Relaxed structures: Sb2Te3

The amount of Bi in a sheet of strained Sb2Te3 was varied, by putting it in place of one Te atom (6-fold site) in cells of 35, 20 and 10 atoms. In each cell the atoms relaxed at a fixed lattice.

A sheet of Sb2Te3, under -0.5% of biaxial strain in its plane, relaxed in LDA (VASP):
5
Lattice="4.1895 0 0 -2.0947 3.6282 0 0 0 20.3512" pbc="T T F"
Te 0 2.419 6.497
Sb 2.095 1.209 8.206
Te 0 0 10.176
Sb 0 2.419 12.145
Te 2.095 1.209 13.854

Bi substituting for Te (6-fold site) in a sheet of Sb2Te3, under -0.5% of biaxial strain in its plane, 4.76% Bi, relaxed in LDA (VASP):
35
Lattice="-10.4737 3.6282 0 2.0947 -10.8846 0 0 0 20.3512" pbc="T T F"
Te -2.142 -8.435 6.492
Te -0.003 -4.894 6.492
Te -8.358 -4.837 6.49
Te -4.139 -4.812 6.492
Te -6.284 -1.209 6.494
Te -2.106 -1.191 6.49
Te -8.389 2.4 6.49
Sb 0.028 -9.675 8.2
Sb -6.298 -6.072 8.2
Sb -2.095 -6.047 8.203
Sb -8.382 -2.414 8.2
Sb -4.192 -2.424 8.2
Sb -0.014 -2.394 8.2
Sb -6.279 1.21 8.2
Te -4.203 -7.266 10.181
Te 0.015 -7.263 10.181
Te -6.283 -3.644 10.17
Te -2.096 -3.612 10.181
Te -8.394 0.007 10.17
Te -4.176 0.009 10.17
Bi 0 0 10.176
Sb -6.284 -1.209 12.148
Sb -2.1 -8.467 12.151
Sb -8.365 -4.862 12.151
Sb -4.187 -4.832 12.151
Sb 0.003 -4.842 12.151
Sb -2.081 -1.185 12.151
Sb -8.407 2.419 12.151
Te 0.01 -9.656 13.862
Te -6.273 -6.065 13.862
Te -2.095 -6.047 13.858
Te -8.376 -2.362 13.859
Te -4.24 -2.445 13.859
Te -0.021 -2.42 13.862
Te -6.237 1.179 13.859

Bi substituting for Te (6-fold site) in a sheet of Sb2Te3, under -0.5% of biaxial strain in its plane, 8.33% Bi, relaxed in LDA (VASP):
20
Lattice="8.379 0 0 -4.1895 7.2564 0 0 0 20.3512" pbc="T T F"
Te -0.019 2.428 6.522
Te 4.177 2.427 6.502
Te -2.111 6.048 6.523
Te 2.078 6.051 6.526
Sb 2.069 1.21 8.224
Sb 6.284 1.206 8.242
Sb -0.016 4.844 8.232
Sb 4.173 4.865 8.247
Te 4.171 0.006 10.193
Bi 8.371 0.013 10.193
Te 2.077 3.631 10.193
Te 6.269 3.634 10.195
Sb 2.099 6.065 12.136
Sb -0.016 2.412 12.159
Sb 4.174 2.425 12.156
Sb -2.124 6.06 12.153
Te 2.082 1.216 13.866
Te 6.264 1.213 13.863
Te -0.013 4.846 13.885
Te 4.17 4.842 13.862

Bi substituting for Te (6-fold site) in a sheet of Sb2Te3, under -0.5% of biaxial strain in its plane, 16.7% Bi, relaxed in LDA (VASP):
10
Lattice="0 7.2564 0 -4.1895 0 0 0 0 20.3512" pbc="T T F"
Te -4.173 2.377 6.478
Te -2.078 6.108 6.479
Sb -4.173 4.8 8.096
Sb -2.078 1.172 8.326
Te -2.078 3.687 10.161
Bi -4.173 7.177 10.173
Sb -4.173 2.363 12.021
Sb -2.078 6.045 12.276
Te -2.078 1.281 13.832
Te -4.173 4.797 13.919
